Hexagonal RbCuSe from first principles

RbCuSe was modelled from KCuSe (P-6m2) by replacing K by Rb.

Structure relaxed by HSE06 in the program VASP. Also run on that structure: PBEsol+SOC (VASP). Relaxed separately: r2SCAN (VASP) and the machine-learned potential SevenNet-l3i5.

Computing times, on virtual CPUs of a shared Intel Xeon server
Method | k-points | One run
HSE06 (VASP) | 5×5×4 | not given
r2SCAN (VASP) | 8×8×6 | not given
PBEsol+SOC (VASP) | 8×8×6 | not given
MS2 (GPAW) | 8×8×6 | 68 s on 2 CPUs
MN15-L (VASP) | 8×8×6 | not given
r2SCANh (VASP) | 5×5×3 | not given
SevenNet-l3i5 | n/a | under 1 s on 1 CPU
One run is the wall time to compute the 3-atom cell from scratch, at fixed geometry with those k-points, plus any analysis of its bands, orbitals and charges, which differs between methods. Semilocal runs correct the energies, forces and stresses of HSE06 (VASP) for a coarse k-mesh, and a single run's time leaves them out.

The crystal is hexagonal (P-6m2). Its primitive cell in POSCAR format:
RbCuSe
1.0
4.2192 0 0
-2.1096 3.654 0
0 0 5.1727
Rb Cu Se
1 1 1
Direct
0 0 0
0.3333 0.6667 0.5
0.6667 0.3333 0.5

At 0 K, PBEsol in the program VASP finds no imaginary vibration at the zone centre.

Property | Method and value
Band gap (eV) | HSE06 gives 1.22, r2SCAN gives 0.48, PBEsol+SOC gives 0.02
Formation energy (eV/atom) | HSE06 gives −0.812, r2SCAN gives −0.788, SevenNet-l3i5 gives −0.670
Volume per atom (Å³) | HSE06 gives 26.58, r2SCAN gives 26.14, SevenNet-l3i5 gives 27.16
Bulk modulus (GPa) | SevenNet-l3i5 gives 35
Harmonic-mean electron mass (m_e) | r2SCAN gives 0.116
Shear modulus (GPa) | SevenNet-l3i5 gives 18
Debye temperature from elasticity (K) | SevenNet-l3i5 gives 217
Highest TO phonon at Γ (cm⁻¹) | SevenNet-l3i5 gives 164

In HSE06 the gap is indirect; the valence edge is mainly Cu d and Se p; the conduction edge is mainly Se s, Cu s and Cu d.